Relaxed structures: CoAuCu4Sn6

Hydrostatic pressure was applied to CoAuCu4Sn6. The atoms and the lattice relaxed at each pressure.

CoAuCu4Sn6 (P-3m1), at 5 GPa, relaxed in r2SCAN (VASP):
{"group": "P-3m1", "cell": {"a": 4.052, "c": 15.227}, "sites": [["Au", "1a", 0, 0, 0], ["Co", "1b", 0, 0, 0.5], ["Cu", "2c", 0, 0, 0.1765], ["Cu", "2c", 0, 0, 0.3392], ["Sn", "2d", "1/3", "2/3", 0.0981], ["Sn", "2d", "1/3", "2/3", 0.4269], ["Sn", "2d", "1/3", "2/3", 0.7425]]}

CoAuCu4Sn6 (P-3m1), at 5 GPa, relaxed in PBEsol (GPAW):
{"group": "P-3m1", "cell": {"a": 4.024, "c": 15.17}, "sites": [["Au", "1a", 0, 0, 0], ["Co", "1b", 0, 0, 0.5], ["Cu", "2c", 0, 0, 0.1765], ["Cu", "2c", 0, 0, 0.3391], ["Sn", "2d", "1/3", "2/3", 0.0979], ["Sn", "2d", "1/3", "2/3", 0.4266], ["Sn", "2d", "1/3", "2/3", 0.7421]]}

CoAuCu4Sn6 (P-3m1), at 10 GPa, relaxed in r2SCAN (VASP):
{"group": "P-3m1", "cell": {"a": 4.0, "c": 15.049}, "sites": [["Au", "1a", 0, 0, 0], ["Co", "1b", 0, 0, 0.5], ["Cu", "2c", 0, 0, 0.1764], ["Cu", "2c", 0, 0, 0.339], ["Sn", "2d", "1/3", "2/3", 0.0985], ["Sn", "2d", "1/3", "2/3", 0.426], ["Sn", "2d", "1/3", "2/3", 0.7423]]}

CoAuCu4Sn6 (P-3m1), at 10 GPa, relaxed in PBEsol (GPAW):
{"group": "P-3m1", "cell": {"a": 3.974, "c": 14.996}, "sites": [["Au", "1a", 0, 0, 0], ["Co", "1b", 0, 0, 0.5], ["Cu", "2c", 0, 0, 0.1765], ["Cu", "2c", 0, 0, 0.3389], ["Sn", "2d", "1/3", "2/3", 0.0984], ["Sn", "2d", "1/3", "2/3", 0.4258], ["Sn", "2d", "1/3", "2/3", 0.742]]}

CoAuCu4Sn6 (P-3m1), at 20 GPa, relaxed in r2SCAN (VASP):
{"group": "P-3m1", "cell": {"a": 3.919, "c": 14.78}, "sites": [["Au", "1a", 0, 0, 0], ["Co", "1b", 0, 0, 0.5], ["Cu", "2c", 0, 0, 0.1764], ["Cu", "2c", 0, 0, 0.3387], ["Sn", "2d", "1/3", "2/3", 0.0992], ["Sn", "2d", "1/3", "2/3", 0.4249], ["Sn", "2d", "1/3", "2/3", 0.7421]]}

CoAuCu4Sn6 (P-3m1), at 20 GPa, relaxed in PBEsol (GPAW):
{"group": "P-3m1", "cell": {"a": 3.894, "c": 14.741}, "sites": [["Au", "1a", 0, 0, 0], ["Co", "1b", 0, 0, 0.5], ["Cu", "2c", 0, 0, 0.1766], ["Cu", "2c", 0, 0, 0.3387], ["Sn", "2d", "1/3", "2/3", 0.0991], ["Sn", "2d", "1/3", "2/3", 0.4248], ["Sn", "2d", "1/3", "2/3", 0.7418]]}
